Crystal record: BaSr3Sb2O (I4mm)

The starting structure is a calculated one, made by putting other elements into a structure from the Materials Project or the Crystallography Open Database and relaxing it with the learned potential PET-OMat.

How was it computed?
Structure relaxed by HSE06 in our DFT code. Relaxed separately: r2SCAN (our DFT code), the machine-learned potential MACE-MPA-0 and rSCAN (VASP).

Computing times, on virtual CPUs of a shared AMD EPYC server
Method | k-points | One run
HSE06 (our DFT code) | 6×6×6 | 63 s on 6 CPUs
r2SCAN (our DFT code) | 6×6×6 | 80 s on 1 CPU
rSCAN (VASP) | 6×6×6 | not given
DD-PBE0 (VASP) | 3×3×3 | not given
MACE-MPA-0 | n/a | under 1 s on 1 CPU
One run is the wall time to compute the 7-atom cell from scratch, at fixed geometry with those k-points, plus any analysis of its bands, orbitals and charges, which differs between methods. One run of DD-PBE0 (VASP) leaves out the run for its permittivity.

Spin-orbit coupling is left out of the properties listed below, though the crystal holds Sb.

Where are the atoms?
The crystal is tetragonal, I4mm (No. 107), with a = 5.010 Å, c = 17.850 Å. Its sites are O 2a (0, 0, 0.8064); Sr 2a (0, 0, 0.6630), 4b (0, 1/2, 0.3215); Sb 2a (0, 0, 0.4582), 2a (0, 0, 0.1900); Ba 2a (0, 0, 0.0000).

What does the calculation predict?
Property | HSE06 | r2SCAN | MACE-MPA-0 | rSCAN
Band gap (eV) | 1.37 | 1.15 | n/a | 1.09
Formation energy (eV/atom) | −1.725 | −1.845 | −1.627 | −1.831
Volume per atom (Å³) | 32.00 | 32.10 | 32.15 | 32.17
Bulk modulus (GPa) | 39 | 40 | 38 | n/a
Harmonic-mean electron mass (m_e) | n/a | 0.232 | n/a | n/a
Harmonic-mean hole mass (m_e) | n/a | 0.30 | n/a | n/a
Shear modulus (GPa) | 26 | 27 | 25 | n/a
Debye temperature from elasticity (K) | 241 | 243 | 234 | n/a

In HSE06 the gap is direct. LDA in the program VASP disagrees on the band gap, giving 0.57 eV. Local-orbital PBEsol in the program CP2K disagrees on the band gap, giving 0.65 eV.

What is known of its stability?
At 0 K, PBEsol in our DFT code finds no imaginary vibration at the zone centre.